Relaxed structures: Sr2ScSbO6

In Sr2ScSbO6, one Sr atom in 8 was replaced by Ca, La or Lu. All runs used one cell of 40 atoms, in which the atoms and the lattice relaxed.

Ca substituting for Sr in Sr2ScSbO6 (I4/m), 1 in 8, relaxed in r2SCAN:
{"group": "I-4", "cell": {"a": 7.984, "c": 16.233}, "sites": [["Ca", "2b", 0, 0, 0.5], ["O", "8g", 0.0063, 0.7042, 0.6268], ["O", "8g", 0.0066, 0.1984, 0.3795], ["O", "8g", 0.0072, 0.2057, 0.8744], ["O", "8g", 0.0073, 0.7032, 0.1239], ["O", "8g", 0.2443, 0.2534, 0.2533], ["O", "8g", 0.2486, 0.7492, 0.5029], ["Sb", "8g", 0.2489, 0.2493, 0.3754], ["Sc", "8g", 0.2492, 0.7501, 0.3755], ["Sr", "2a", 0, 0, 0], ["Sr", "2c", 0, 0.5, 0.25], ["Sr", "2d", 0, 0.5, 0.75], ["Sr", "4e", 0, 0, 0.2508], ["Sr", "4f", 0, 0.5, 0.5008]]}

Ca substituting for Sr in Sr2ScSbO6 (I4/m), 1 in 8, relaxed in PBEsol:
{"group": "I-4", "cell": {"a": 7.957, "c": 16.206}, "sites": [["Ca", "2b", 0, 0, 0.5], ["O", "8g", 0.0053, 0.7006, 0.6268], ["O", "8g", 0.0056, 0.1947, 0.38], ["O", "8g", 0.0062, 0.6994, 0.124], ["O", "8g", 0.0062, 0.202, 0.8741], ["O", "8g", 0.2438, 0.2537, 0.2527], ["O", "8g", 0.2484, 0.2506, 0.9977], ["Sb", "8g", 0.2489, 0.2494, 0.3754], ["Sc", "8g", 0.2492, 0.7499, 0.3755], ["Sr", "2a", 0, 0, 0], ["Sr", "2c", 0, 0.5, 0.25], ["Sr", "2d", 0, 0.5, 0.75], ["Sr", "4e", 0, 0, 0.251], ["Sr", "4f", 0, 0.5, 0.5008]]}

La substituting for Sr in Sr2ScSbO6 (I4/m), 1 in 8, relaxed in r2SCAN:
{"group": "I-4", "cell": {"a": 8.032, "c": 16.36}, "sites": [["La", "2b", 0, 0, 0.5], ["O", "8g", 0.0049, 0.194, 0.3778], ["O", "8g", 0.0052, 0.7024, 0.6267], ["O", "8g", 0.006, 0.2016, 0.8767], ["O", "8g", 0.0061, 0.6995, 0.1224], ["O", "8g", 0.2403, 0.7585, 0.5022], ["O", "8g", 0.2448, 0.2537, 0.2526], ["Sb", "8g", 0.2496, 0.25, 0.3749], ["Sc", "8g", 0.2489, 0.2495, 0.1255], ["Sr", "2a", 0, 0, 0], ["Sr", "2c", 0, 0.5, 0.25], ["Sr", "2d", 0, 0.5, 0.75], ["Sr", "4e", 0, 0, 0.2501], ["Sr", "4f", 0, 0.5, 0.5018]]}

La substituting for Sr in Sr2ScSbO6 (I4/m), 1 in 8, relaxed in PBEsol:
{"group": "I-4", "cell": {"a": 8.002, "c": 16.325}, "sites": [["La", "2b", 0, 0, 0.5], ["O", "8g", 0.0037, 0.1901, 0.3777], ["O", "8g", 0.004, 0.6991, 0.6273], ["O", "8g", 0.0048, 0.1985, 0.8771], ["O", "8g", 0.0049, 0.6961, 0.1219], ["O", "8g", 0.2387, 0.7601, 0.5016], ["O", "8g", 0.244, 0.2545, 0.252], ["Sb", "8g", 0.2494, 0.25, 0.375], ["Sc", "8g", 0.249, 0.2498, 0.1255], ["Sr", "2a", 0, 0, 0], ["Sr", "2c", 0, 0.5, 0.25], ["Sr", "2d", 0, 0.5, 0.75], ["Sr", "4e", 0, 0, 0.2502], ["Sr", "4f", 0, 0.5, 0.5022]]}

Lu substituting for Sr in Sr2ScSbO6 (I4/m), 1 in 8, relaxed in r2SCAN:
{"group": "I-4", "cell": {"a": 7.99, "c": 16.318}, "sites": [["Lu", "2b", 0, 0, 0.5], ["O", "8g", 0.004, 0.6976, 0.6324], ["O", "8g", 0.0043, 0.1798, 0.3793], ["O", "8g", 0.0068, 0.204, 0.8812], ["O", "8g", 0.0075, 0.698, 0.1173], ["O", "8g", 0.2203, 0.7749, 0.502], ["O", "8g", 0.2375, 0.2607, 0.2528], ["Sb", "8g", 0.2458, 0.2463, 0.3758], ["Sc", "8g", 0.2464, 0.7517, 0.3751], ["Sr", "2a", 0, 0, 0], ["Sr", "2c", 0, 0.5, 0.25], ["Sr", "2d", 0, 0.5, 0.75], ["Sr", "4e", 0, 0, 0.2484], ["Sr", "4f", 0, 0.5, 0.5058]]}

Lu substituting for Sr in Sr2ScSbO6 (I4/m), 1 in 8, relaxed in PBEsol:
{"group": "I-4", "cell": {"a": 7.965, "c": 16.278}, "sites": [["Lu", "2b", 0, 0, 0.5], ["O", "8g", 0.0029, 0.6953, 0.6326], ["O", "8g", 0.0032, 0.1773, 0.3791], ["O", "8g", 0.0055, 0.2018, 0.8815], ["O", "8g", 0.006, 0.6957, 0.117], ["O", "8g", 0.2192, 0.7761, 0.5014], ["O", "8g", 0.2366, 0.2613, 0.2522], ["Sb", "8g", 0.2456, 0.2466, 0.3758], ["Sc", "8g", 0.2463, 0.7518, 0.3752], ["Sr", "2a", 0, 0, 0], ["Sr", "2c", 0, 0.5, 0.25], ["Sr", "2d", 0, 0.5, 0.75], ["Sr", "4e", 0, 0, 0.2484], ["Sr", "4f", 0, 0.5, 0.5061]]}
